Relaxed structures: BeZn3Se3Te

In BeZn3Se3Te, every Be atom was replaced by Ca or Cd. Each began in the structure of BeZn3Se3Te, and the atoms and the lattice relaxed within its symmetry.

BeZn3Se3Te (R3m), relaxed in vdW-DF3-opt2 (Quantum ESPRESSO):
{"group": "R3m", "cell": {"a": 4.006, "c": 39.438}, "sites": [["Be", "3a", 0, 0, 0.2539], ["Se", "3a", 0, 0, 0.4362], ["Se", "3a", 0, 0, 0.6864], ["Se", "3a", 0, 0, 0.9362], ["Te", "3a", 0, 0, 0.1922], ["Zn", "3a", 0, 0, 0.4978], ["Zn", "3a", 0, 0, 0.7486], ["Zn", "3a", 0, 0, 0.9986]]}

CaZn3Se3Te (R3m), unstable to distortion according to a learned potential, relaxed in r2SCAN (our DFT code):
{"group": "R3m", "cell": {"a": 4.201, "c": 42.472}, "sites": [["Ca", "3a", 0, 0, 0.7472], ["Se", "3a", 0, 0, 0.0507], ["Se", "3a", 0, 0, 0.3094], ["Se", "3a", 0, 0, 0.5679], ["Te", "3a", 0, 0, 0.8201], ["Zn", "3a", 0, 0, 0.2515], ["Zn", "3a", 0, 0, 0.5103], ["Zn", "3a", 0, 0, 0.9929]]}

CaZn3Se3Te (R3m), unstable to distortion according to a learned potential, relaxed in vdW-DF3-opt2 (Quantum ESPRESSO):
{"group": "R3m", "cell": {"a": 4.195, "c": 42.488}, "sites": [["Ca", "3a", 0, 0, 0.7473], ["Se", "3a", 0, 0, 0.051], ["Se", "3a", 0, 0, 0.3094], ["Se", "3a", 0, 0, 0.5678], ["Te", "3a", 0, 0, 0.8197], ["Zn", "3a", 0, 0, 0.2514], ["Zn", "3a", 0, 0, 0.5102], ["Zn", "3a", 0, 0, 0.9931]]}

CaZn3Se3Te (R3m), unstable to distortion according to a learned potential, relaxed in HSE06 (our DFT code):
{"group": "R3m", "cell": {"a": 4.226, "c": 42.612}, "sites": [["Ca", "3a", 0, 0, 0.2529], ["Se", "3a", 0, 0, 0.4322], ["Se", "3a", 0, 0, 0.6905], ["Se", "3a", 0, 0, 0.9489], ["Te", "3a", 0, 0, 0.1801], ["Zn", "3a", 0, 0, 0.0068], ["Zn", "3a", 0, 0, 0.49], ["Zn", "3a", 0, 0, 0.7485]]}

CdZn3Se3Te (R3m), relaxed in vdW-DF3-opt2 (Quantum ESPRESSO):
{"group": "R3m", "cell": {"a": 4.169, "c": 41.006}, "sites": [["Cd", "3a", 0, 0, 0.7475], ["Se", "3a", 0, 0, 0.0554], ["Se", "3a", 0, 0, 0.3111], ["Se", "3a", 0, 0, 0.5664], ["Te", "3a", 0, 0, 0.816], ["Zn", "3a", 0, 0, 0.2511], ["Zn", "3a", 0, 0, 0.5068], ["Zn", "3a", 0, 0, 0.9957]]}
